Relaxed structures: Ta2GeTe

Films of Ta2GeTe with (010) faces were cut to different thicknesses. Each has the bulk's composition, and bare surfaces. Indices refer to the conventional cell of the ordered crystal (Imm2). On the tetragonal axes of the simpler crystal in which Ge and Te aren't told apart, (010) is of the type {100}. The in-plane lattice was held at the bulk's, and all atoms relaxed.

The (010) surface of Ta2GeTe (Imm2), 3.6 Å film, relaxed in PBEsol (GPAW):
8
Lattice="3.5265 0 0 0 11.8962 0 0 0 14.8067" pbc="T T F"
Ge 0 7.957 5.124
Te 1.763 4.537 6.472
Ta 1.763 8.677 6.849
Ta 0 6.604 7.234
Ta 1.763 0.655 7.573
Ta 0 2.729 7.957
Te 0 10.485 8.335
Ge 1.763 2.009 9.683

The (010) surface of Ta2GeTe (Imm2), 5.4 Å film, relaxed in PBEsol (GPAW):
12
Lattice="3.5265 0 0 0 11.8962 0 0 0 16.6134" pbc="T T F"
Te 1.763 4.953 6.268
Ge 0 7.884 6.447
Ta 0 2.616 6.475
Ta 1.763 0.504 6.617
Ge 1.763 2.356 8.307
Ta 0 5.975 8.307
Ta 1.763 8.434 8.307
Te 0 10.852 8.307
Ta 1.763 0.504 9.996
Ta 0 2.616 10.138
Ge 0 7.884 10.166
Te 1.763 4.953 10.345

The (010) surface of Ta2GeTe (Imm2), 7.2 Å film, relaxed in PBEsol (GPAW):
16
Lattice="3.5265 0 0 0 11.8962 0 0 0 18.42" pbc="T T F"
Te 1.763 4.966 6.322
Ge 0 7.676 6.384
Ta 1.763 0.649 6.545
Ta 0 2.747 6.798
Te 0 10.921 8.045
Ta 1.763 8.708 8.1
Ta 0 5.921 8.312
Ge 1.763 2.065 8.589
Ge 0 8.013 9.831
Ta 1.763 11.87 10.108
Ta 0 2.76 10.32
Te 1.763 4.973 10.375
Ta 1.763 8.695 11.622
Ta 0 6.597 11.875
Ge 1.763 1.728 12.036
Te 0 10.914 12.098
